Relaxed structures: RuPtNi2Al2

Films of RuPtNi2Al2 with (110) faces were cut to different thicknesses. Each has the bulk's composition, and bare surfaces. The in-plane lattice was held at the bulk's, and all atoms relaxed.

The (110) surface of RuPtNi2Al2 (P4mm), 3.9 Å film, relaxed in r2SCAN:
12
Lattice="9.4698 0 0 0 3.9986 0 0 0 14.9722" pbc="T T F"
Al 4.978 0 6.343
Al 7.862 0 6.296
Pt 1.386 0 6.55
Ni 6.424 1.999 6.586
Ni 9.102 1.999 6.644
Ru 3.393 1.999 6.714
Ru 3.393 0 8.259
Ni 9.102 0 8.328
Ni 6.424 0 8.386
Pt 1.386 1.999 8.422
Al 4.978 1.999 8.63
Al 7.862 1.999 8.676

The (110) surface of RuPtNi2Al2 (P4mm), 3.9 Å film, relaxed in PBEsol:
12
Lattice="9.6718 0 0 0 3.9444 0 0 0 14.9722" pbc="T T F"
Al 8.03 0 6.306
Al 5.074 0 6.355
Pt 1.426 0 6.568
Ni 6.566 1.972 6.607
Ru 3.437 1.972 6.721
Ni 9.318 1.972 6.655
Ru 3.437 0 8.251
Ni 9.318 0 8.318
Ni 6.566 0 8.366
Pt 1.426 1.972 8.404
Al 5.074 1.972 8.618
Al 8.03 1.972 8.666

The (110) surface of RuPtNi2Al2 (P4mm), 3.9 Å film, relaxed in r2SCAN+rVV10:
12
Lattice="9.456 0 0 0 3.9855 0 0 0 14.9722" pbc="T T F"
Al 4.968 0 6.335
Al 7.853 0 6.287
Pt 1.385 0 6.549
Ni 6.414 1.993 6.594
Ni 9.092 1.993 6.65
Ru 3.385 1.993 6.713
Ru 3.385 0 8.259
Ni 9.092 0 8.322
Ni 6.414 0 8.378
Pt 1.385 1.993 8.423
Al 4.968 1.993 8.638
Al 7.853 1.993 8.685

The (110) surface of RuPtNi2Al2 (P4mm), 5.9 Å film, relaxed in r2SCAN:
18
Lattice="9.4698 0 0 0 3.9986 0 0 0 16.9443" pbc="T T F"
Al 4.926 0 6.322
Al 7.871 0 6.347
Ni 6.38 1.999 6.517
Pt 1.466 0 6.578
Ru 3.398 1.999 6.588
Ni 9.177 1.999 6.629
Ru 3.287 0 8.472
Ni 6.362 0 8.472
Ni 9.154 0 8.472
Pt 1.48 1.999 8.472
Al 4.953 1.999 8.472
Al 7.762 1.999 8.472
Ni 9.177 1.999 10.316
Pt 1.466 0 10.366
Ru 3.398 1.999 10.356
Ni 6.38 1.999 10.427
Al 4.926 0 10.622
Al 7.871 0 10.598

The (110) surface of RuPtNi2Al2 (P4mm), 5.9 Å film, relaxed in PBEsol:
18
Lattice="9.6718 0 0 0 3.9444 0 0 0 16.9443" pbc="T T F"
Al 5.019 0 6.334
Al 8.044 0 6.363
Ni 6.508 1.972 6.549
Pt 1.496 0 6.598
Ru 3.452 1.972 6.621
Ni 9.397 1.972 6.667
Ru 3.33 0 8.472
Ni 6.505 0 8.472
Ni 9.382 0 8.472
Pt 1.526 1.972 8.472
Al 5.055 1.972 8.472
Al 7.926 1.972 8.472
Pt 1.496 0 10.346
Ru 3.452 1.972 10.323
Ni 9.397 1.972 10.278
Ni 6.508 1.972 10.396
Al 5.019 0 10.611
Al 8.044 0 10.582

The (110) surface of RuPtNi2Al2 (P4mm), 5.9 Å film, relaxed in r2SCAN+rVV10:
18
Lattice="9.456 0 0 0 3.9855 0 0 0 16.9443" pbc="T T F"
Al 4.919 0 6.317
Al 7.862 0 6.342
Ni 6.371 1.993 6.522
Pt 1.462 0 6.583
Ru 3.388 1.993 6.591
Ni 9.168 1.993 6.633
Ru 3.281 0 8.472
Ni 6.352 0 8.472
Ni 9.14 0 8.472
Pt 1.478 1.993 8.472
Al 4.946 1.993 8.472
Al 7.752 1.993 8.472
Ni 9.168 1.993 10.311
Pt 1.462 0 10.361
Ru 3.388 1.993 10.354
Ni 6.371 1.993 10.422
Al 4.919 0 10.628
Al 7.862 0 10.602

The (110) surface of RuPtNi2Al2 (P4mm), 7.9 Å film, relaxed in r2SCAN:
24
Lattice="9.4698 0 0 0 3.9986 0 0 0 18.9165" pbc="T T F"
Al 4.956 0 6.282
Al 7.898 0 6.34
Ni 6.398 1.999 6.515
Pt 1.414 0 6.593
Ru 3.37 1.999 6.584
Ni 9.197 1.999 6.655
Ru 3.361 0 8.315
Ni 6.34 0 8.441
Ni 9.15 0 8.494
Pt 1.505 1.999 8.497
Al 4.928 1.999 8.47
Al 7.77 1.999 8.468
Pt 1.505 0 10.42
Al 4.928 0 10.446
Al 7.77 0 10.448
Ni 9.15 1.999 10.423
Ni 6.34 1.999 10.475
Ru 3.361 1.999 10.601
Ru 3.37 0 12.332
Ni 9.197 0 12.262
Pt 1.414 1.999 12.323
Ni 6.398 0 12.402
Al 4.956 1.999 12.634
Al 7.898 1.999 12.576

The (110) surface of RuPtNi2Al2 (P4mm), 7.9 Å film, relaxed in PBEsol:
24
Lattice="9.6718 0 0 0 3.9444 0 0 0 18.9165" pbc="T T F"
Al 5.045 0 6.308
Al 8.062 0 6.369
Pt 1.462 0 6.625
Ru 3.42 1.972 6.62
Ni 6.533 1.972 6.555
Ni 9.414 1.972 6.7
Ru 3.4 0 8.354
Ni 6.47 0 8.455
Ni 9.384 0 8.508
Pt 1.547 1.972 8.505
Al 5.029 1.972 8.472
Al 7.935 1.972 8.481
Pt 1.547 0 10.412
Al 5.029 0 10.445
Al 7.935 0 10.436
Ni 9.384 1.972 10.408
Ni 6.47 1.972 10.461
Ru 3.4 1.972 10.563
Ni 9.414 0 12.217
Ru 3.42 0 12.296
Pt 1.462 1.972 12.292
Ni 6.533 0 12.362
Al 8.062 1.972 12.548
Al 5.045 1.972 12.608

The (110) surface of RuPtNi2Al2 (P4mm), 7.9 Å film, relaxed in r2SCAN+rVV10:
24
Lattice="9.456 0 0 0 3.9855 0 0 0 18.9165" pbc="T T F"
Al 4.946 0 6.28
Al 7.888 0 6.339
Ni 6.388 1.993 6.521
Pt 1.414 0 6.6
Ru 3.36 1.993 6.591
Ni 9.189 1.993 6.662
Ru 3.353 0 8.324
Ni 6.332 0 8.441
Ni 9.139 0 8.495
Pt 1.501 1.993 8.502
Al 4.923 1.993 8.472
Al 7.759 1.993 8.471
Pt 1.501 0 10.414
Al 4.923 0 10.445
Al 7.759 0 10.446
Ni 9.139 1.993 10.421
Ni 6.332 1.993 10.475
Ru 3.353 1.993 10.593
Ru 3.36 0 12.325
Ni 9.189 0 12.255
Pt 1.414 1.993 12.316
Ni 6.388 0 12.395
Al 4.946 1.993 12.636
Al 7.888 1.993 12.577

The (110) surface of RuPtNi2Al2 (P4mm), 9.9 Å film, relaxed in r2SCAN:
30
Lattice="9.4698 0 0 0 3.9986 0 0 0 20.8887" pbc="T T F"
Al 4.945 0 6.266
Al 7.905 0 6.347
Ni 6.403 1.999 6.493
Pt 1.415 0 6.576
Ru 3.375 1.999 6.585
Ni 9.194 1.999 6.624
Ru 3.311 0 8.349
Ni 6.36 0 8.434
Al 4.948 1.999 8.424
Ni 9.175 0 8.516
Pt 1.483 1.999 8.497
Al 7.796 1.999 8.461
Pt 1.515 0 10.444
Al 4.9 0 10.444
Al 7.784 0 10.444
Ru 3.401 1.999 10.444
Ni 6.33 1.999 10.444
Ni 9.174 1.999 10.444
Ni 9.175 0 12.373
Pt 1.483 1.999 12.392
Al 7.796 1.999 12.428
Ru 3.311 0 12.54
Ni 6.36 0 12.455
Al 4.948 1.999 12.465
Pt 1.415 0 14.313
Ru 3.375 1.999 14.304
Ni 9.194 1.999 14.264
Ni 6.403 1.999 14.396
Al 7.905 0 14.542
Al 4.945 0 14.623

The (110) surface of RuPtNi2Al2 (P4mm), 9.9 Å film, relaxed in PBEsol:
30
Lattice="9.6718 0 0 0 3.9444 0 0 0 20.8887" pbc="T T F"
Al 5.039 0 6.31
Al 8.068 0 6.383
Pt 1.459 0 6.616
Ru 3.423 1.972 6.636
Ni 6.536 1.972 6.553
Ni 9.41 1.972 6.687
Ru 3.35 0 8.389
Al 5.045 1.972 8.445
Ni 6.502 0 8.464
Ni 9.403 0 8.534
Pt 1.522 1.972 8.514
Al 7.959 1.972 8.487
Pt 1.566 0 10.444
Al 5.001 0 10.444
Al 7.958 0 10.444
Ru 3.435 1.972 10.444
Ni 6.46 1.972 10.444
Ni 9.404 1.972 10.444
Ni 6.502 0 12.424
Ni 9.403 0 12.355
Pt 1.522 1.972 12.374
Al 5.045 1.972 12.444
Al 7.959 1.972 12.402
Ru 3.35 0 12.5
Ni 9.41 1.972 14.202
Pt 1.459 0 14.272
Ru 3.423 1.972 14.253
Ni 6.536 1.972 14.336
Al 8.068 0 14.506
Al 5.039 0 14.579

The (110) surface of RuPtNi2Al2 (P4mm), 9.9 Å film, relaxed in r2SCAN+rVV10:
30
Lattice="9.456 0 0 0 3.9855 0 0 0 20.8887" pbc="T T F"
Al 4.934 0 6.265
Al 7.895 0 6.347
Ni 6.391 1.993 6.502
Pt 1.416 0 6.587
Ru 3.365 1.993 6.594
Ni 9.186 1.993 6.635
Ru 3.304 0 8.362
Ni 6.351 0 8.436
Al 4.941 1.993 8.428
Ni 9.163 0 8.52
Pt 1.48 1.993 8.505
Al 7.784 1.993 8.465
Pt 1.512 0 10.444
Al 4.897 0 10.444
Al 7.773 0 10.444
Ru 3.393 1.993 10.444
Ni 6.322 1.993 10.444
Ni 9.163 1.993 10.444
Ni 9.163 0 12.369
Pt 1.48 1.993 12.384
Al 7.784 1.993 12.424
Ru 3.304 0 12.527
Ni 6.351 0 12.453
Al 4.941 1.993 12.461
Pt 1.416 0 14.302
Ru 3.365 1.993 14.295
Ni 9.186 1.993 14.254
Ni 6.391 1.993 14.386
Al 7.895 0 14.542
Al 4.934 0 14.623
